Tetragonal ZrVAl6 from first principles

The starting structure is that of ZrIr3 (Pm-3m), with half of the Zr replaced by V and Ir replaced by Al in one ordered arrangement.

Method
PBEsol: plane-wave DFT (VASP), gave the structure
MACE-MPA-0: machine-learned potential, relaxed for itself

Computing times, on virtual CPUs of a shared server
Method | k-points | One run
PBEsol (VASP) | 10×10×5 | 2.8 min on 2 CPUs
MACE-MPA-0 | n/a | under 1 s on 1 CPU
One run is the wall time to compute the 8-atom cell from scratch, at fixed geometry with those k-points, plus any analysis of its bands, orbitals and charges, which differs between methods.

The density of states is a broadened average over interpolated bands, and can be 20% or more from the value at the Fermi level itself. Bulk ZrVAl6 was computed with parallel spins. At its relaxed geometry under PBEsol, the lower of two antiparallel starts ends within 15 meV per magnetic atom, so the true order is left open. The k-mesh alone can make changes of about 3% in the density of states, so its trend here is hardly resolved.

Properties
Property | PBEsol | MACE-MPA-0
Formation energy (eV/atom) | −0.310 | −0.302
Spin moment per atom (μB) | 0.20 | n/a
Volume per atom (Å³) | 15.83 | 15.87
Bulk modulus (GPa) | n/a | 109
Density of states at E_F (states/eV per atom) | 0.63 | n/a

It has no band gap in PBEsol, and the states at the Fermi level are mainly V d.

Stability
At 0 K, MACE-MPA-0 finds it unstable, with imaginary vibration in a supercell of 32 atoms (down to 80i cm⁻¹).

Structure
The crystal is tetragonal (P4/mmm). Its primitive cell in extended XYZ format, in Å:
8
Lattice="2.8446 0 2.8446 2.8446 0 -2.8446 0 7.8232 0" pbc="T T T"
Al 1.422 2.082 1.422
Al 1.422 2.082 -1.422
Al 2.845 0 0
Al 1.422 5.741 1.422
Al 1.422 5.741 -1.422
Al 2.845 3.912 0
V 0 3.912 0
Zr 0 0 0